Crystal record: Ti2TaNb (P21/m)

Ti2TaNb was derived from TiMo (Pmmn) by replacing Mo by Nb, then making a 2 + 2 superlattice of Nb and Ta (010) planes ({110} on the underlying cubic axes).

How was it computed?
Structure relaxed by r2SCAN in our DFT code. Also run on that structure: the hybrid HSE06 (our DFT code). Relaxed separately: PBEsol (our DFT code).

Computing times, on virtual CPUs of a shared AMD EPYC server
Method | k-points | One run
r2SCAN (our DFT code) | 10×4×4 | 2.3 min on 2 CPUs
r2SCAN (VASP) | 10×4×4 | not given
PBEsol (our DFT code) | 10×4×4 | 2.6 min on 1 CPU
r2SCAN+SOC (our DFT code) | 10×4×4 | 2 min on 8 CPUs
HSE06 (our DFT code) | 10×4×4 | 1.9 min on 12 CPUs
HISS (our DFT code) | 10×4×4 | 2.2 min on 12 CPUs
One run is the wall time to compute the 16-atom cell from scratch, at fixed geometry with those k-points, plus any analysis of its bands, orbitals and charges, which differs between methods.

A machine-learned potential finds that this structure, once disturbed, distorts and gains at least 13 meV per atom. HSE06 tends to make a metal's bands too wide and its moments too large, so a GGA is often nearer to measurement. The density of states is a broadened average over interpolated bands, and can be 20% or more from the value at the Fermi level itself.

Where are the atoms?
The crystal is monoclinic (P21/m). Its primitive cell in POSCAR format:
Ti2TaNb
1.0
0 -3.357 0
-9.4106 0 -0.0041
-0.0115 0 -8.9036
Ti Ta Nb
8 4 4
Direct
0 0.9795 0.998
0 0.9835 0.5022
0.5 0.0205 0.752
0.5 0.0165 0.2478
0 0.2666 0.7492
0 0.2617 0.2514
0.5 0.7334 0.0008
0.5 0.7383 0.4986
0 0.4846 0.0005
0.5 0.5154 0.7495
0 0.7683 0.7506
0.5 0.2317 0.9994
0 0.4902 0.4993
0.5 0.5098 0.2507
0 0.7665 0.2487
0.5 0.2335 0.5013

What does the calculation predict?
Method | Formation energy (eV/atom) | Volume per atom (Å³) | Bulk modulus (GPa) | Density of states within 0.4 eV of E_F (states/eV per atom)
r2SCAN | 0.060 | 17.58 | n/a | 1.36
HSE06 | n/a | n/a | n/a | 1.01
PBEsol | 0.049 | 17.04 | 149 | 1.49

It has no band gap in r2SCAN. It has none in HSE06 or HISS either.

What is known of its stability?
At 0 K, the machine-learned potential MACE-MPA-0 finds it unstable, with imaginary vibration in a supercell of 64 atoms (down to 35i cm⁻¹). In r2SCAN it is unstable against its elements.